Relaxed structures: ZnN2F2

Hydrostatic pressure was applied to ZnN2F2. The atoms and the lattice relaxed at each pressure.

ZnN2F2 (C2/m), relaxed in LDA (VASP):
{"group": "C2/m", "cell": {"a": 5.437, "b": 3.139, "c": 7.394, "beta": 91.83}, "sites": [["F", "4i", 0.172, 0.5, 0.1249], ["N", "4i", 0.0097, 0, 0.4258], ["Zn", "2a", 0, 0, 0]]}

ZnN2F2 (C2/m), relaxed in vdW-DF2 (VASP):
{"group": "C2/m", "cell": {"a": 5.676, "b": 3.277, "c": 7.958, "beta": 90.5}, "sites": [["F", "4i", 0.1681, 0.5, 0.1206], ["N", "4i", 0.0028, 0, 0.4303], ["Zn", "2a", 0, 0, 0]]}

ZnN2F2 (C2/m), at 0.5 GPa, relaxed in rVV10 (VASP) (doubtful):
{"group": "C2/m", "cell": {"a": 5.585, "b": 3.222, "c": 7.603, "beta": 92.71}, "sites": [["F", "4i", 0.1747, 0.5, 0.1258], ["N", "4i", 0.015, 0, 0.4282], ["Zn", "2a", 0, 0, 0]]}

ZnN2F2 (C2/m), at 0.5 GPa, relaxed in LDA (VASP):
{"group": "C2/m", "cell": {"a": 5.431, "b": 3.134, "c": 7.298, "beta": 92.7}, "sites": [["F", "4i", 0.1746, 0.5, 0.1266], ["N", "4i", 0.0143, 0, 0.4255], ["Zn", "2a", 0, 0, 0]]}

ZnN2F2 (C2/m), at 0.5 GPa, relaxed in vdW-DF2 (VASP):
{"group": "C2/m", "cell": {"a": 5.666, "b": 3.268, "c": 7.817, "beta": 92.65}, "sites": [["F", "4i", 0.1744, 0.5, 0.1229], ["N", "4i", 0.0145, 0, 0.4303], ["Zn", "2a", 0, 0, 0]]}

ZnN2F2 (C2/m), at 0.5 GPa, relaxed in r2SCAN+D3(BJ) (our DFT code):
{"group": "C2/m", "cell": {"a": 5.471, "b": 3.158, "c": 7.786, "beta": 91.8}, "sites": [["F", "4i", 0.172, 0.5, 0.1204], ["N", "4i", 0.0103, 0, 0.4304], ["Zn", "2a", 0, 0, 0]]}

ZnN2F2 (C2/m), at 0.5 GPa, relaxed in HSE06+D3(BJ) (our DFT code):
{"group": "C2/m", "cell": {"a": 5.504, "b": 3.177, "c": 7.894, "beta": 91.6}, "sites": [["F", "4i", 0.1713, 0.5, 0.1177], ["N", "4i", 0.009, 0, 0.4316], ["Zn", "2a", 0, 0, 0]]}

ZnN2F2 (C2/m), at 0.5 GPa, relaxed in PBEsol+D3 (SIESTA):
{"group": "C2/m", "cell": {"a": 5.484, "b": 3.163, "c": 7.445, "beta": 93.1}, "sites": [["F", "4i", 0.176, 0.5, 0.1272], ["N", "4i", 0.018, 0, 0.426], ["Zn", "2a", 0, 0, 0]]}

ZnN2F2 (C2/m), at 1 GPa, relaxed in rVV10 (VASP) (doubtful):
{"group": "C2/m", "cell": {"a": 5.57, "b": 3.215, "c": 7.523, "beta": 91.58}, "sites": [["F", "4i", 0.1713, 0.5, 0.1271], ["N", "4i", 0.0088, 0, 0.4265], ["Zn", "2a", 0, 0, 0]]}

ZnN2F2 (C2/m), at 1 GPa, relaxed in LDA (VASP):
{"group": "C2/m", "cell": {"a": 5.421, "b": 3.13, "c": 7.232, "beta": 91.12}, "sites": [["F", "4i", 0.17, 0.5, 0.1277], ["N", "4i", 0.0059, 0, 0.4238], ["Zn", "2a", 0, 0, 0]]}

ZnN2F2 (C2/m), at 1 GPa, relaxed in vdW-DF2 (VASP):
{"group": "C2/m", "cell": {"a": 5.649, "b": 3.26, "c": 7.722, "beta": 91.64}, "sites": [["F", "4i", 0.1715, 0.5, 0.1246], ["N", "4i", 0.009, 0, 0.4286], ["Zn", "2a", 0, 0, 0]]}

ZnN2F2 (C2/m), at 1 GPa, relaxed in PBEsol+D3 (SIESTA):
{"group": "C2/m", "cell": {"a": 5.476, "b": 3.16, "c": 7.354, "beta": 91.95}, "sites": [["F", "4i", 0.1726, 0.5, 0.1285], ["N", "4i", 0.011, 0, 0.4239], ["Zn", "2a", 0, 0, 0]]}

ZnN2F2 (C2/m), at 2 GPa, relaxed in rVV10 (our DFT code) (doubtful):
{"group": "C2/m", "cell": {"a": 5.548, "b": 3.192, "c": 7.417, "beta": 94.64}, "sites": [["F", "4i", 0.1804, 0.5, 0.1295], ["N", "4i", 0.026, 0, 0.4298], ["Zn", "2a", 0, 0, 0]]}

ZnN2F2 (C2/m), at 2 GPa, relaxed in LDA (VASP):
{"group": "C2/m", "cell": {"a": 5.418, "b": 3.118, "c": 7.073, "beta": 95.65}, "sites": [["F", "4i", 0.1833, 0.5, 0.131], ["N", "4i", 0.0314, 0, 0.428], ["Zn", "2a", 0, 0, 0]]}

ZnN2F2 (C2/m), at 2 GPa, relaxed in r2SCAN+D3(BJ) (our DFT code):
{"group": "C2/m", "cell": {"a": 5.442, "b": 3.14, "c": 7.49, "beta": 92.28}, "sites": [["F", "4i", 0.1734, 0.5, 0.1253], ["N", "4i", 0.0129, 0, 0.4281], ["Zn", "2a", 0, 0, 0]]}

ZnN2F2 (C2/m), at 2 GPa, relaxed in HSE06+D3(BJ) (our DFT code):
{"group": "C2/m", "cell": {"a": 5.471, "b": 3.157, "c": 7.559, "beta": 91.79}, "sites": [["F", "4i", 0.1719, 0.5, 0.1232], ["N", "4i", 0.01, 0, 0.4287], ["Zn", "2a", 0, 0, 0]]}
